Monoclinic Al12As9Sb2P from first principles

Al12As9Sb2P was modelled from Al4As3Sb (Pmm2; itself made from In4PAs3 by substitution) by replacing 33.3% of the Sb by P in an ordered pattern.

Structure relaxed by PBE in our DFT code. Also run on that structure: the hybrid HSE06 (VASP).

Computing times, on virtual CPUs of a shared Intel Xeon (Granite Rapids) server
Method | k-points | One run
PBE (our DFT code) | 3×3×2 | 3.6 min on 1 CPU
MS2 (VASP) | 3×3×2 | not given
HSE06 (VASP) | 2×2×1 | not given
One run is the wall time to compute the 24-atom cell from scratch, at fixed geometry with those k-points, plus any analysis of its bands, orbitals and charges, which differs between methods.

The formation energy's elemental references include orthorhombic P.

The crystal is monoclinic (Pm). Its primitive cell in extended XYZ format, in Å:
24
Lattice="4.0949 0 5.7833 0 8.1993 0 -8.1888 0 5.7825" pbc="T T T"
Al 0.015 2.086 5.731
Al 0.008 1.926 0.056
Al -4.118 1.959 5.861
Al 2.036 0 2.943
Al -2.008 0 8.676
Al -2.072 0 2.913
Al 0.015 6.113 5.731
Al 0.008 6.273 0.056
Al -4.118 6.24 5.861
Al 1.894 4.1 2.872
Al -2.053 4.1 8.494
Al -1.889 4.1 2.85
As -6.17 2.013 7.281
As -2.017 2.003 7.18
As 2.045 2.028 7.228
As -0.009 0 4.341
As -4.07 0 10.086
As -4.108 0 4.361
As -6.17 6.186 7.281
As -2.017 6.197 7.18
As 2.045 6.171 7.228
P 0 4.1 4.342
Sb -4.118 4.1 10.128
Sb -4.069 4.1 4.329

Property | PBE | HSE06
Band gap (eV) | 1.21 | 1.90
Formation energy (eV/atom) | −0.430 | n/a
Volume per atom (Å³) | 24.27 | n/a

In PBE the gap is direct in this ordered cell; the valence edge is mainly As p and Sb p; the conduction edge is mainly Al p and As s. The tight-binding model GFN1-xTB disagrees on the volume per atom, giving 22.13 Å³.

At 0 K, the machine-learned potential PET-MAD-S 1.6 finds no imaginary vibration at the zone centre. Its PBE energy of mixing from Al4As3Sb and Al4As3P in the Pmm2 structure is +4 meV/atom.